Relaxed structures: CuZnCl4

One point defect at a time was put into CuZnCl4: Zn-on-Cu antisite; Zn vacancy. The perfect cell has 24 atoms. Its lattice was held, and the atoms relaxed.

A neutral Zn-on-Cu antisite in CuZnCl4 (P-4m2), 24-atom cell, spin-polarized, relaxed in PBE+D3(BJ) (VASP):
{"group": "I-4m2", "cell": {"a": 7.28, "c": 21.157}, "sites": [["Cl", "8i", 0, 0.249, 0.4378], ["Cl", "8i", 0, 0.2492, 0.6849], ["Cl", "8i", 0, 0.2508, 0.1846], ["Cl", "8i", 0, 0.2525, 0.9361], ["Cu", "2b", 0, 0, 0.5], ["Cu", "4f", 0, 0.5, 0.0018], ["Zn", "2a", 0, 0, 0], ["Zn", "8h", 0.2498, 0.2502, 0.25]]}

A neutral Zn vacancy in CuZnCl4 (P-4m2), 24-atom cell, spin-polarized, relaxed in PBE+D3(BJ) (VASP):
{"group": "F222", "cell": {"a": 10.296, "b": 10.296, "c": 21.157}, "sites": [["Cl", "16k", 0.1089, 0.1366, 0.5675], ["Cl", "16k", 0.1222, 0.123, 0.8109], ["Cl", "16k", 0.1294, 0.1284, 0.3131], ["Cl", "16k", 0.1422, 0.4014, 0.4471], ["Cu", "8i", 0.25, 0.0011, 0.25], ["Cu", "8j", 0.0029, 0.25, 0.25], ["Zn", "4b", 0, 0, 0.5], ["Zn", "8h", 0.25, 0.25, 0.5021]]}
